Relaxed structures: CsFeI4

In CsFeI4, one I atom in 16 (site 4 of 4) was replaced by S, Se or Te. All runs used one cell of 24 atoms, in which the atoms and the lattice relaxed.

CsFeI4 (P21/c), spin-polarized, not the ground state, relaxed in r2SCAN:
{"group": "P2_1/c", "cell": {"a": 7.401, "b": 18.663, "c": 8.451, "beta": 107.67}, "sites": [["Cs", "4e", 0.1825, 0.1309, 0.2987], ["Fe", "4e", 0.1886, 0.6276, 0.7963], ["I", "4e", 0.169, 0.1539, 0.7968], ["I", "4e", 0.2714, 0.5543, 0.5738], ["I", "4e", 0.2722, 0.5548, 0.0665], ["I", "4e", 0.3676, 0.7454, 0.85]]}

CsFeI4 (P21/c), spin-polarized, not the ground state, relaxed in PBEsol:
{"group": "P2_1/c", "cell": {"a": 7.16, "b": 18.055, "c": 8.207, "beta": 107.66}, "sites": [["Cs", "4e", 0.1804, 0.1325, 0.2989], ["Fe", "4e", 0.1863, 0.6268, 0.7961], ["I", "4e", 0.1798, 0.1513, 0.7983], ["I", "4e", 0.2729, 0.5525, 0.5699], ["I", "4e", 0.2754, 0.5528, 0.0713], ["I", "4e", 0.3658, 0.7481, 0.8481]]}

S substituting for I (site 4 of 4) in CsFeI4 (P21/c), 1 in 16, spin-polarized, not the ground state, relaxed in r2SCAN:
24
Lattice="-7.5087 0.3356 0.1516 2.6685 0.0481 -7.975 0.8542 -18.7072 0.3762" pbc="T T T"
I -3.167 -10.128 -7.363
I -1.553 -17.195 -6.707
I -0.487 -4.691 -6.619
Cs 0.575 -11.679 -6.306
Fe 0.684 -6.901 -6.228
I 2.749 -14.998 -5.969
I -4.409 -6.105 -5.33
Cs -4.039 -2.012 -5.266
Fe -2.604 -15.74 -4.892
S -0.942 -14.472 -4.527
I -0.553 -8.267 -4.467
I -0.295 -1.039 -4.354
I -4.427 -10.066 -3.323
I -3.202 -17.291 -2.881
I -1.609 -4.544 -2.556
I -0.448 -12.456 -2.455
Fe -0.363 -2.374 -2.165
Cs 0.545 -16.443 -1.83
Fe -5.564 -11.49 -1.557
Cs -5.637 -6.599 -1.358
I -5.457 -2.547 -1.304
I -4.17 -13.565 -1.107
I -1.94 -8.281 -0.445
I -1.52 -0.997 -0.359

S substituting for I (site 4 of 4) in CsFeI4 (P21/c), 1 in 16, spin-polarized, not the ground state, relaxed in PBEsol:
24
Lattice="-7.2588 0.3094 0.1321 2.5645 0.0611 -7.7417 0.7874 -18.1294 0.3879" pbc="T T T"
I -3.047 -9.745 -7.112
I -1.545 -16.663 -6.512
I -0.405 -4.473 -6.405
Cs 0.546 -11.321 -6.113
Fe 0.715 -6.685 -6.051
I 2.403 -14.682 -5.742
I -4.144 -5.987 -5.191
Cs -3.954 -2.018 -5.145
Fe -2.67 -15.326 -4.72
S -1.123 -13.988 -4.377
I -0.53 -8.015 -4.311
I -0.32 -0.976 -4.272
I -4.235 -9.718 -3.253
I -3.184 -16.868 -2.724
I -1.566 -4.44 -2.473
I -0.493 -11.985 -2.377
Fe -0.359 -2.276 -2.099
Cs 0.433 -15.886 -1.798
Fe -5.382 -11.116 -1.511
Cs -5.401 -6.366 -1.334
I -5.227 -2.424 -1.254
I -4.032 -13.187 -1.077
I -1.848 -8.05 -0.481
I -1.516 -0.913 -0.326

Se substituting for I (site 4 of 4) in CsFeI4 (P21/c), 1 in 16, spin-polarized, not the ground state, relaxed in r2SCAN:
24
Lattice="-7.3978 1.1182 -0.0641 2.3657 -0.4908 -7.9848 2.7853 -19.4858 -0.2358" pbc="T T T"
I 1.016 -17.991 -7.761
I 3.85 -11.877 -7.797
I -0.421 -4.941 -6.948
I -2.156 -15.514 -6.467
Fe 0.539 -7.208 -6.359
Cs -0.381 -11.972 -5.886
Fe 0.087 -16.635 -5.805
Cs -3.495 -1.899 -5.792
I -4.405 -5.808 -5.716
Se 1.711 -15.106 -5.222
I 0.334 -1.182 -4.649
I -0.808 -8.278 -4.482
I -4.727 -9.57 -3.85
I -0.344 -18.162 -3.76
I -1.513 -4.448 -2.909
Cs -3.8 -16.235 -2.752
I 0.86 -14.252 -2.695
Fe 0.056 -2.511 -2.472
Fe -4.913 -11.302 -1.99
I -5.046 -2.295 -1.811
I -2.627 -12.432 -1.702
Cs -5.421 -6.321 -1.589
I -0.841 -0.975 -0.645
I -1.914 -8.267 -0.42

Se substituting for I (site 4 of 4) in CsFeI4 (P21/c), 1 in 16, spin-polarized, not the ground state, relaxed in PBEsol:
24
Lattice="-7.0824 1.0793 -0.059 2.2753 -0.4323 -7.8218 2.6394 -18.9827 -0.1307" pbc="T T T"
I 3.609 -11.468 -7.569
I 0.939 -17.65 -7.498
I -0.304 -4.698 -6.727
I -2.113 -15.074 -6.236
Fe 0.563 -6.992 -6.225
Cs -0.3 -11.624 -5.806
Fe 0.076 -16.247 -5.593
I -4.084 -5.731 -5.599
Cs -3.418 -1.879 -5.628
Se 1.716 -14.772 -5.023
I 0.292 -1.12 -4.521
I -0.777 -8.038 -4.369
I -4.504 -9.228 -3.723
I -0.367 -17.702 -3.538
I -1.451 -4.392 -2.783
I 0.701 -13.794 -2.672
Cs -3.68 -15.824 -2.53
Fe 0.052 -2.431 -2.364
Fe -4.767 -10.949 -1.909
I -4.746 -2.173 -1.691
I -2.539 -12.127 -1.629
Cs -5.217 -6.068 -1.537
I -0.886 -0.926 -0.573
I -1.891 -8.042 -0.453

Te substituting for I (site 4 of 4) in CsFeI4 (P21/c), 1 in 16, spin-polarized, not the ground state, relaxed in r2SCAN:
24
Lattice="-7.4993 0.1036 0.0087 2.5103 -0.039 -7.9572 0.2582 -18.6973 -0.0035" pbc="T T T"
I -2.848 -17.763 -7.399
I -3.121 -10.163 -7.403
I -0.549 -4.808 -6.77
I 1.102 -15.823 -6.434
Fe 0.672 -6.988 -6.365
Cs 0.796 -11.778 -6.297
Fe -3.934 -16.152 -5.723
I -4.408 -6.366 -5.658
Te -2.691 -13.978 -5.65
Cs -4.354 -2.304 -5.477
I -0.452 -8.363 -4.533
I -0.54 -1.036 -4.519
I -3.929 -17.255 -3.388
I -4.251 -10.571 -3.361
I -1.93 -4.565 -2.837
Cs -0.171 -16.396 -2.399
Fe -0.674 -2.417 -2.355
I -0.476 -12.365 -2.307
Cs -5.455 -6.841 -1.661
I -5.782 -2.865 -1.573
Fe -5.61 -11.646 -1.507
I -4.5 -13.799 -0.646
I -1.805 -8.317 -0.575
I -1.859 -1.031 -0.589

Te substituting for I (site 4 of 4) in CsFeI4 (P21/c), 1 in 16, spin-polarized, not the ground state, relaxed in PBEsol:
24
Lattice="-7.2536 0.059 0.0032 2.4234 0.0398 -7.7525 0.1483 -18.0076 0.1464" pbc="T T T"
I -3.043 -9.715 -7.2
I -2.851 -17.053 -7.012
I -0.578 -4.526 -6.551
Fe 0.62 -6.691 -6.168
Cs 0.713 -11.327 -6.123
I 0.835 -15.217 -6.026
I -4.241 -6.151 -5.464
Fe -3.958 -15.471 -5.369
Te -2.806 -13.281 -5.445
Cs -4.221 -2.201 -5.292
I -0.509 -8.057 -4.373
I -0.558 -0.939 -4.391
I -4.083 -10.332 -3.306
I -3.876 -16.573 -3.071
I -1.805 -4.46 -2.686
I -0.576 -11.885 -2.244
Fe -0.619 -2.295 -2.246
Cs -0.257 -15.755 -2.108
Cs -5.349 -6.564 -1.608
Fe -5.483 -11.29 -1.458
I -5.488 -2.691 -1.495
I -1.791 -8.061 -0.57
I -4.445 -13.412 -0.536
I -1.815 -0.959 -0.489
